Relaxed structures: SnSi6C7

In SnSi6C7, every Sn atom was replaced by Ge or Pb. Each began in the structure of SnSi6C7, and the atoms and the lattice relaxed within its symmetry.

SnSi6C7 (I-4m2), relaxed in r2SCAN:
{"group": "I-4m2", "cell": {"a": 3.144, "c": 31.299}, "sites": [["C", "2b", 0, 0, 0.5], ["C", "4e", 0, 0, 0.0686], ["C", "4e", 0, 0, 0.2047], ["C", "4e", 0, 0, 0.3627], ["Si", "4f", 0, 0.5, 0.0343], ["Si", "4f", 0, 0.5, 0.1717], ["Si", "4f", 0, 0.5, 0.6029], ["Sn", "2d", 0, 0.5, 0.75]]}

SnSi6C7 (I-4m2), relaxed in PBEsol:
{"group": "I-4m2", "cell": {"a": 3.144, "c": 31.261}, "sites": [["C", "2b", 0, 0, 0.5], ["C", "4e", 0, 0, 0.0686], ["C", "4e", 0, 0, 0.2048], ["C", "4e", 0, 0, 0.3627], ["Si", "4f", 0, 0.5, 0.0343], ["Si", "4f", 0, 0.5, 0.1717], ["Si", "4f", 0, 0.5, 0.603], ["Sn", "2d", 0, 0.5, 0.75]]}

GeSi6C7 (I-4m2), relaxed in r2SCAN:
{"group": "I-4m2", "cell": {"a": 3.102, "c": 30.69}, "sites": [["C", "2b", 0, 0, 0.5], ["C", "4e", 0, 0, 0.0706], ["C", "4e", 0, 0, 0.2113], ["C", "4e", 0, 0, 0.3587], ["Ge", "2d", 0, 0.5, 0.75], ["Si", "4f", 0, 0.5, 0.0353], ["Si", "4f", 0, 0.5, 0.1766], ["Si", "4f", 0, 0.5, 0.606]]}

GeSi6C7 (I-4m2), relaxed in PBEsol:
{"group": "I-4m2", "cell": {"a": 3.103, "c": 30.683}, "sites": [["C", "2b", 0, 0, 0.5], ["C", "4e", 0, 0, 0.0706], ["C", "4e", 0, 0, 0.2114], ["C", "4e", 0, 0, 0.3587], ["Ge", "2d", 0, 0.5, 0.75], ["Si", "4f", 0, 0.5, 0.0353], ["Si", "4f", 0, 0.5, 0.1765], ["Si", "4f", 0, 0.5, 0.6059]]}

PbSi6C7 (I-4m2), relaxed in r2SCAN:
{"group": "I-4m2", "cell": {"a": 3.159, "c": 31.626}, "sites": [["C", "2b", 0, 0, 0.5], ["C", "4e", 0, 0, 0.0677], ["C", "4e", 0, 0, 0.2013], ["C", "4e", 0, 0, 0.3646], ["Pb", "2d", 0, 0.5, 0.75], ["Si", "4f", 0, 0.5, 0.0338], ["Si", "4f", 0, 0.5, 0.1694], ["Si", "4f", 0, 0.5, 0.6015]]}

PbSi6C7 (I-4m2), relaxed in PBEsol:
{"group": "I-4m2", "cell": {"a": 3.159, "c": 31.566}, "sites": [["C", "2b", 0, 0, 0.5], ["C", "4e", 0, 0, 0.0677], ["C", "4e", 0, 0, 0.2015], ["C", "4e", 0, 0, 0.3646], ["Pb", "2d", 0, 0.5, 0.75], ["Si", "4f", 0, 0.5, 0.0339], ["Si", "4f", 0, 0.5, 0.1695], ["Si", "4f", 0, 0.5, 0.6016]]}

GeSi6C7 (I-4m2), held on the lattice of SnSi6C7, relaxed in r2SCAN:
{"group": "I-4m2", "cell": {"a": 3.144, "c": 31.299}, "sites": [["C", "2b", 0, 0, 0.5], ["C", "4e", 0, 0, 0.0707], ["C", "4e", 0, 0, 0.2114], ["C", "4e", 0, 0, 0.3587], ["Ge", "2d", 0, 0.5, 0.75], ["Si", "4f", 0, 0.5, 0.0353], ["Si", "4f", 0, 0.5, 0.1766], ["Si", "4f", 0, 0.5, 0.606]]}

GeSi6C7 (I-4m2), held on the lattice of SnSi6C7, relaxed in PBEsol:
{"group": "I-4m2", "cell": {"a": 3.144, "c": 31.261}, "sites": [["C", "2b", 0, 0, 0.5], ["C", "4e", 0, 0, 0.0706], ["C", "4e", 0, 0, 0.2114], ["C", "4e", 0, 0, 0.3587], ["Ge", "2d", 0, 0.5, 0.75], ["Si", "4f", 0, 0.5, 0.0353], ["Si", "4f", 0, 0.5, 0.1766], ["Si", "4f", 0, 0.5, 0.606]]}
